Relaxed structures: Ti3Si3N8

In Ti3Si3N8, one Ti atom in 6 was replaced by Al, Ga or Sb. All runs used one cell of 28 atoms, in which the atoms and the lattice relaxed.

Al substituting for Ti in Ti3Si3N8 (P-6), 1 in 6, spin-polarized, relaxed in PBEsol (VASP):
28
Lattice="0 0 6.0265 4.0107 -6.9779 0 3.9749 6.9571 0" pbc="T T T"
Si 4.253 -4.061 0.005
N 3.992 -2.327 0.001
Si 2.363 -1.699 0.005
Si 5.345 -1.214 0.014
N 2.483 0.045 0.001
N 6.697 2.104 0.016
N 2.768 4.76 0.003
N 5.09 -4.515 1.507
N 1.548 -2.128 1.507
N 5.372 -0.291 1.507
Ti 2.534 1.171 1.507
Al 5.756 1.554 1.507
N 4.038 2.29 1.507
Ti 3.707 4.14 1.507
Si 4.253 -4.061 3.008
N 3.992 -2.327 3.012
Si 2.363 -1.699 3.008
Si 5.345 -1.214 2.999
N 2.483 0.045 3.013
N 6.697 2.104 2.997
N 2.768 4.76 3.011
N 5.062 -4.528 4.52
N 1.552 -2.127 4.52
N 5.381 -0.311 4.52
Ti 2.501 1.159 4.52
Ti 5.766 1.597 4.52
N 3.985 2.311 4.52
Ti 3.701 4.173 4.52

Ga substituting for Ti in Ti3Si3N8 (P-6), 1 in 6, spin-polarized, relaxed in PBEsol (VASP):
28
Lattice="0 0 6.0286 3.9925 -6.9911 0 4.0067 6.9994 0" pbc="T T T"
Si 4.258 -4.054 0.001
Si 2.356 -1.686 0.004
Si 5.335 -1.216 0.008
N 5.078 -4.514 1.507
N 1.538 -2.115 1.507
N 5.345 -0.31 1.507
Ti 2.539 1.184 1.507
Ga 5.79 1.565 1.507
N 4.029 2.328 1.507
Ti 3.729 4.184 1.507
Si 4.258 -4.054 3.013
N 3.982 -2.325 3.017
Si 2.356 -1.686 3.01
Si 5.335 -1.216 3.006
N 2.489 0.06 3.017
N 6.743 2.137 3.03
N 2.784 4.784 3.015
N 5.074 -4.517 4.521
N 1.539 -2.107 4.521
N 5.374 -0.305 4.521
Ti 2.532 1.18 4.521
Ti 5.786 1.599 4.521
N 4.015 2.341 4.521
Ti 3.729 4.204 4.521
N 3.982 -2.325 6.026
N 2.489 0.06 6.026
N 6.743 2.137 6.012
N 2.784 4.784 6.028

Sb substituting for Ti in Ti3Si3N8 (P-6), 1 in 6, spin-polarized, relaxed in PBEsol (VASP):
28
Lattice="0 0 6.1017 4.0279 -6.972 0 4.0593 6.9899 0" pbc="T T T"
N 4.027 -2.317 0.001
N 2.499 0.055 0.004
N 5.075 -4.518 1.525
N 1.589 -2.17 1.525
N 5.377 -0.321 1.525
Ti 2.501 1.157 1.525
Sb 5.852 1.678 1.525
N 3.976 2.368 1.525
Ti 3.768 4.26 1.525
N 4.027 -2.317 3.05
N 2.499 0.055 3.046
Si 4.358 -4.028 3.07
Si 2.388 -1.69 3.055
Si 5.39 -1.233 3.067
N 2.828 4.805 3.058
N 2.837 -4.878 3.189
N 5.166 -4.477 4.576
N 1.578 -2.133 4.576
N 5.385 -0.311 4.576
Ti 2.572 1.168 4.576
Ti 5.775 1.587 4.576
N 4.044 2.343 4.576
Ti 3.791 4.21 4.576
N 2.837 -4.878 5.963
Si 4.358 -4.028 6.083
Si 2.388 -1.69 6.097
Si 5.39 -1.233 6.085
N 2.828 4.805 6.094
